Crystal record: Cu2FeSn (Amm2)

The starting structure is that of Cu3Sn (P6_3/mmc), with 1/3 of the Cu replaced by Fe in one ordered arrangement.

Method
We optimised the atoms and lattice with plane-wave PBE in VASP, keeping the symmetry. For comparison we relaxed it with the machine-learned potential SevenNet-0.

Computing times, on virtual CPUs of a shared server
Method | k-points | One run
PBE (VASP) | 9×9×9 | 4.2 min on 8 CPUs
SevenNet-0 | n/a | under 1 s on 1 CPU
One run is the wall time to compute the 8-atom cell from scratch, at fixed geometry with those k-points, plus any analysis of its bands, orbitals and charges, which differs between methods.

The density of states is a broadened average over interpolated bands, and can be 20% or more from the value at the Fermi level itself. Bulk Cu2FeSn was computed with parallel spins. At its relaxed geometry under PBE, one antiparallel start ends about 85 meV per magnetic atom higher, and no other order was tried.

Structure
The crystal is orthorhombic (Amm2). Its primitive cell in POSCAR format:
Cu2FeSn
1.0
4.3987 0 0
0 2.7084 4.8275
0 -2.7084 4.8275
Fe Cu Sn
2 4 2
Direct
0 0.8391 0.3231
0 0.3231 0.8391
0 0.8451 0.8451
0.5 0.6889 0.155
0.5 0.155 0.6889
0.5 0.1522 0.1522
0.5 0.6639 0.6639
0 0.3325 0.3325

Properties
Property | Method and value
Formation energy (eV/atom) | PBE gives 0.098, SevenNet-0 gives 0.051
Spin moment per atom (μB) | PBE gives 0.58
Volume per atom (Å³) | PBE gives 14.38, SevenNet-0 gives 14.16
Bulk modulus (GPa) | SevenNet-0 gives 120
Density of states at E_F (states/eV per atom) | PBE gives 0.59

It has no band gap in PBE, and the states at the Fermi level are mainly Fe d.

Stability
At 0 K, SevenNet-0 finds no imaginary vibration in a supercell of 64 atoms. In PBE it is unstable against its elements.